Relaxed structures: Ba3ScFe2O9

In Ba3ScFe2O9, every Fe atom was replaced by Al, Ca, Mn or Co. Each began in the structure of Ba3ScFe2O9, and the atoms and the lattice relaxed within its symmetry.

Ba3ScFe2O9 (P-3m1), spin-polarized, relaxed in PBEsol (Quantum ESPRESSO):
{"group": "P-3m1", "cell": {"a": 5.593, "c": 6.86}, "sites": [["Ba", "1a", 0, 0, 0], ["Ba", "2d", "1/3", "2/3", 0.3266], ["Fe", "2d", "1/3", "2/3", 0.8327], ["O", "3e", 0, 0.5, 0], ["O", "6i", 0.1752, 0.3504, 0.6783], ["Sc", "1b", 0, 0, 0.5]]}

Ba3ScAl2O9 (P-3m1), relaxed in PBEsol (Quantum ESPRESSO):
{"group": "P-3m1", "cell": {"a": 5.628, "c": 6.905}, "sites": [["Al", "2d", "1/3", "2/3", 0.8393], ["Ba", "1a", 0, 0, 0], ["Ba", "2d", "1/3", "2/3", 0.332], ["O", "3e", 0, 0.5, 0], ["O", "6i", 0.1742, 0.3483, 0.678], ["Sc", "1b", 0, 0, 0.5]]}

Ba3ScCa2O9 (P-3m1), unstable to distortion according to a learned potential, relaxed in PBEsol (Quantum ESPRESSO):
{"group": "P-3m1", "cell": {"a": 6.061, "c": 7.472}, "sites": [["Ba", "1a", 0, 0, 0], ["Ba", "2d", "1/3", "2/3", 0.3264], ["Ca", "2d", "1/3", "2/3", 0.8217], ["O", "3e", 0, 0.5, 0], ["O", "6i", 0.1589, 0.3178, 0.6569], ["Sc", "1b", 0, 0, 0.5]]}

Ba3ScMn2O9 (P-3m1), spin-polarized, not the ground state, relaxed in PBEsol (Quantum ESPRESSO) (doubtful):
{"group": "P-3m1", "cell": {"a": 5.581, "c": 6.855}, "sites": [["Ba", "1a", 0, 0, 0], ["Ba", "2d", "1/3", "2/3", 0.3253], ["Mn", "2d", "1/3", "2/3", 0.8325], ["O", "3e", 0, 0.5, 0], ["O", "6i", 0.1761, 0.3521, 0.6788], ["Sc", "1b", 0, 0, 0.5]]}

Ba3ScCo2O9 (P-3m1), spin-polarized, unstable to distortion according to a learned potential, relaxed in PBEsol (Quantum ESPRESSO) (doubtful):
{"group": "P-3m1", "cell": {"a": 5.556, "c": 6.824}, "sites": [["Ba", "1a", 0, 0, 0], ["Ba", "2d", "1/3", "2/3", 0.3251], ["Co", "2d", "1/3", "2/3", 0.8349], ["O", "3e", 0, 0.5, 0], ["O", "6i", 0.1762, 0.3525, 0.6786], ["Sc", "1b", 0, 0, 0.5]]}

Ba3ScAl2O9 (P-3m1), held on the lattice of Ba3ScFe2O9, relaxed in r2SCAN (VASP):
{"group": "P-3m1", "cell": {"a": 5.641, "c": 6.911}, "sites": [["Al", "2d", "1/3", "2/3", 0.8396], ["Ba", "1a", 0, 0, 0], ["Ba", "2d", "1/3", "2/3", 0.3319], ["O", "3e", 0, 0.5, 0], ["O", "6i", 0.175, 0.3499, 0.6793], ["Sc", "1b", 0, 0, 0.5]]}

Ba3ScAl2O9 (P-3m1), held on the lattice of Ba3ScFe2O9, relaxed in PBEsol (Quantum ESPRESSO):
{"group": "P-3m1", "cell": {"a": 5.593, "c": 6.859}, "sites": [["Al", "2d", "1/3", "2/3", 0.8402], ["Ba", "1a", 0, 0, 0], ["Ba", "2d", "1/3", "2/3", 0.3324], ["O", "3e", 0, 0.5, 0], ["O", "6i", 0.1742, 0.3484, 0.6781], ["Sc", "1b", 0, 0, 0.5]]}
